Computed properties of Pb4Zn2S3Se3 (C2/m)

This crystal was derived from Pb4Sn2S3Se3 (C2/m; itself made from PbSe by substitution) by replacing Sn by Zn.

We optimised the atoms and lattice with plane-wave HSE06, keeping the symmetry. We then ran the hybrid HSE12s+SOC on the result. For comparison we relaxed it with r2SCAN and the machine-learned potential MACE-MPA-0.

Computing times, on virtual CPUs of a shared AMD EPYC server
Method | k-points | One run
HSE06 | 6×3×6 | 1.8 min on 6 CPUs
r2SCAN | 6×3×6 | 2.1 min on 1 CPU
HSE12s+SOC | 4×2×4 | 5.1 min on 8 CPUs
MACE-MPA-0 | n/a | under 1 s on 1 CPU
One run is the wall time to compute the 12-atom cell from scratch, at fixed geometry with those k-points, plus any analysis of its bands, orbitals and charges, which differs between methods.

An atom moved by 1.1 Å as the cell relaxed, so its bonds may not be those that it was built with. The cell's proportions changed by 23% as it relaxed. A machine-learned potential finds that this structure, once disturbed, distorts and gains at least 27 meV per atom. The formation energy's elemental references include the S8 molecule. HSE12s is a refit of the screened hybrid HSE06, with more exact exchange of half the range.

Monoclinic, C2/m (No. 12), with a = 17.856 Å, b = 4.168 Å, c = 9.219 Å, β = 111.2°
S 4i (0.1399, 0, 0.807), 2d (0, 1/2, 1/2)
Se 4i (0.2188, 0, 0.329), 2b (0, 1/2, 0)
Zn 4i (0.3560, 0, 0.321)
Pb 4i (0.0203, 0, 0.268), 4i (0.6821, 0, 0.104)

Zn has 3 S at 2.41 to 2.50 and 1 Se at 2.48 Å.

Property | Method and value
Band gap (eV) | HSE06 gives 0.41, r2SCAN gives 0.17, HSE12s+SOC gives 0.06
Formation energy (eV/atom) | HSE06 gives −0.555, r2SCAN gives −0.616, MACE-MPA-0 gives −0.507
Volume per atom (Å³) | HSE06 gives 26.66, r2SCAN gives 26.49, MACE-MPA-0 gives 27.45
Bulk modulus (GPa) | MACE-MPA-0 gives 29

At 0 K, MACE-MPA-0 finds it unstable, with imaginary vibration at the zone centre (down to 77i cm⁻¹).